Relaxed structures: Sr6Te2S3Se

In Sr6Te2S3Se, every Sr atom was replaced by Ca or Ba. Each began in the structure of Sr6Te2S3Se, and the atoms and the lattice relaxed within its symmetry.

Sr6Te2S3Se (C2), relaxed in LDA (SIESTA):
{"group": "C2", "cell": {"a": 7.569, "b": 13.094, "c": 7.524, "beta": 109.15}, "sites": [["S", "2a", 0, 0.6664, 0], ["S", "2b", 0, 0.4977, 0.5], ["S", "2b", 0, 0.8339, 0.5], ["Se", "2a", 0, 0.0041, 0], ["Sr", "4c", 0.222, 0.661, 0.7474], ["Sr", "4c", 0.2298, 0.8394, 0.2533], ["Sr", "4c", 0.2451, 0.4996, 0.253], ["Te", "2a", 0, 0.3275, 0], ["Te", "2b", 0, 0.1703, 0.5]]}

Ca6Te2S3Se (C2), relaxed in LDA (SIESTA):
{"group": "C2", "cell": {"a": 7.166, "b": 12.391, "c": 7.12, "beta": 109.13}, "sites": [["Ca", "4c", 0.2183, 0.6605, 0.746], ["Ca", "4c", 0.2272, 0.84, 0.2528], ["Ca", "4c", 0.2443, 0.4996, 0.2531], ["S", "2a", 0, 0.6663, 0], ["S", "2b", 0, 0.4978, 0.5], ["S", "2b", 0, 0.8339, 0.5], ["Se", "2a", 0, 0.0042, 0], ["Te", "2a", 0, 0.3272, 0], ["Te", "2b", 0, 0.1705, 0.5]]}

Ba6Te2S3Se (C2), relaxed in PBEsol (our DFT code):
{"group": "C2", "cell": {"a": 8.066, "b": 13.969, "c": 8.02, "beta": 109.18}, "sites": [["Ba", "4c", 0.2238, 0.6613, 0.7492], ["Ba", "4c", 0.2312, 0.8392, 0.2547], ["Ba", "4c", 0.2454, 0.4996, 0.2533], ["S", "2a", 0, 0.6661, 0], ["S", "2b", 0, 0.4977, 0.5], ["S", "2b", 0, 0.8342, 0.5], ["Se", "2a", 0, 0.0039, 0], ["Te", "2a", 0, 0.3278, 0], ["Te", "2b", 0, 0.1702, 0.5]]}

Ba6Te2S3Se (C2), relaxed in LDA (SIESTA):
{"group": "C2", "cell": {"a": 8.003, "b": 13.849, "c": 7.957, "beta": 109.21}, "sites": [["Ba", "4c", 0.2235, 0.6612, 0.7482], ["Ba", "4c", 0.2311, 0.8392, 0.2539], ["Ba", "4c", 0.2454, 0.4996, 0.253], ["S", "2a", 0, 0.6663, 0], ["S", "2b", 0, 0.4968, 0.5], ["S", "2b", 0, 0.8345, 0.5], ["Se", "2a", 0, 0.0048, 0], ["Te", "2a", 0, 0.3271, 0], ["Te", "2b", 0, 0.1705, 0.5]]}

Ca6Te2S3Se (C2), held on the lattice of Sr6Te2S3Se, relaxed in r2SCAN (our DFT code):
{"group": "C2", "cell": {"a": 7.742, "b": 13.407, "c": 7.697, "beta": 109.13}, "sites": [["Ca", "4c", 0.2198, 0.6608, 0.7503], ["Ca", "4c", 0.227, 0.8392, 0.2566], ["Ca", "4c", 0.2427, 0.501, 0.252], ["S", "2a", 0, 0.6644, 0], ["S", "2b", 0, 0.5051, 0.5], ["S", "2b", 0, 0.8317, 0.5], ["Se", "2a", 0, 0.9976, 0], ["Te", "2a", 0, 0.3309, 0], ["Te", "2b", 0, 0.1685, 0.5]]}

Ca6Te2S3Se (C2), held on the lattice of Sr6Te2S3Se, relaxed in PBEsol (our DFT code):
{"group": "C2", "cell": {"a": 7.643, "b": 13.223, "c": 7.593, "beta": 109.14}, "sites": [["Ca", "4c", 0.2193, 0.6607, 0.7502], ["Ca", "4c", 0.2269, 0.8394, 0.2564], ["Ca", "4c", 0.2429, 0.5006, 0.2527], ["S", "2a", 0, 0.6647, 0], ["S", "2b", 0, 0.5041, 0.5], ["S", "2b", 0, 0.8321, 0.5], ["Se", "2a", 0, 0.9987, 0], ["Te", "2a", 0, 0.3301, 0], ["Te", "2b", 0, 0.169, 0.5]]}

Ca6Te2S3Se (C2), held on the lattice of Sr6Te2S3Se, relaxed in LDA (SIESTA):
{"group": "C2", "cell": {"a": 7.569, "b": 13.094, "c": 7.524, "beta": 109.15}, "sites": [["Ca", "4c", 0.2189, 0.6605, 0.7499], ["Ca", "4c", 0.2266, 0.8395, 0.2558], ["Ca", "4c", 0.2431, 0.5004, 0.253], ["S", "2a", 0, 0.6652, 0], ["S", "2b", 0, 0.5033, 0.5], ["S", "2b", 0, 0.8323, 0.5], ["Se", "2a", 0, 0.9995, 0], ["Te", "2a", 0, 0.3298, 0], ["Te", "2b", 0, 0.1691, 0.5]]}
